Relaxed structures: FeS2

One point defect at a time was put into FeS2: Fe vacancy; S-on-Fe antisite; H interstitial. The perfect cell has 24 atoms. Its lattice was held, and the atoms relaxed.

FeS2 (Pnnm), relaxed in PBE (Quantum ESPRESSO):
{"group": "Pnnm", "cell": {"a": 4.44, "b": 5.41, "c": 3.39}, "sites": [["Fe", "2a", 0, 0, 0], ["S", "4g", 0.2062, 0.6248, 0]]}

A neutral Fe vacancy in FeS2 (Pnnm), 24-atom cell, relaxed in PBE (Quantum ESPRESSO):
{"group": "C2/m", "cell": {"a": 8.88, "b": 13.56, "c": 6.999, "beta": 129.38}, "sites": [["Fe", "2c", 0, 0, 0.5], ["Fe", "4g", 0, 0.1277, 0], ["Fe", "4g", 0, 0.3756, 0], ["Fe", "4h", 0, 0.2551, 0.5], ["S", "4i", 0.0882, 0.5, 0.8796], ["S", "4i", 0.0922, 0, 0.8804], ["S", "8j", 0.0878, 0.2518, 0.8773], ["S", "8j", 0.2084, 0.1259, 0.6194], ["S", "8j", 0.2185, 0.3719, 0.6263]]}

A neutral S-on-Fe antisite in FeS2 (Pnnm), 24-atom cell, spin-polarized, relaxed in PBE (Quantum ESPRESSO):
{"group": "C2/m", "cell": {"a": 8.88, "b": 13.56, "c": 6.999, "beta": 129.38}, "sites": [["Fe", "2c", 0, 0, 0.5], ["Fe", "4g", 0, 0.1273, 0], ["Fe", "4g", 0, 0.3743, 0], ["Fe", "4h", 0, 0.2473, 0.5], ["S", "2d", 0, 0.5, 0.5], ["S", "4i", 0.078, 0, 0.8714], ["S", "4i", 0.0904, 0.5, 0.8968], ["S", "8j", 0.085, 0.2501, 0.8749], ["S", "8j", 0.2085, 0.1244, 0.625], ["S", "8j", 0.2206, 0.3627, 0.6336]]}

A neutral H interstitial in FeS2 (Pnnm), 24-atom cell, spin-polarized, relaxed in PBE (Quantum ESPRESSO):
25
Lattice="-4.4401 5.4102 0 -4.4401 -5.4102 0 4.4401 0 6.7798" pbc="T T T"
S -5.346 -2.046 0.008
Fe -4.418 -0.018 0.003
Fe -2.128 -2.717 1.695
S -3.11 -0.685 1.695
S -5.718 0.634 1.695
S -1.285 0.663 1.695
Fe -2.222 2.684 1.695
H -5.081 2.833 1.695
S -3.142 4.712 1.695
S -3.507 -3.406 3.4
Fe -4.418 -0.018 3.387
Fe 0.012 -0.013 3.399
S -3.486 1.994 3.404
S -0.906 3.364 3.382
S -0.912 -2.011 3.47
S -1.281 -4.748 5.077
Fe -2.205 -2.724 5.104
S -3.125 -0.693 5.089
S 1.315 -0.693 5.081
S -1.281 0.662 5.093
Fe -2.205 2.686 5.065
S -0.912 3.399 6.699
S 0.933 -3.406 6.77
Fe -4.428 -0.013 6.771
S 0.954 1.994 6.766
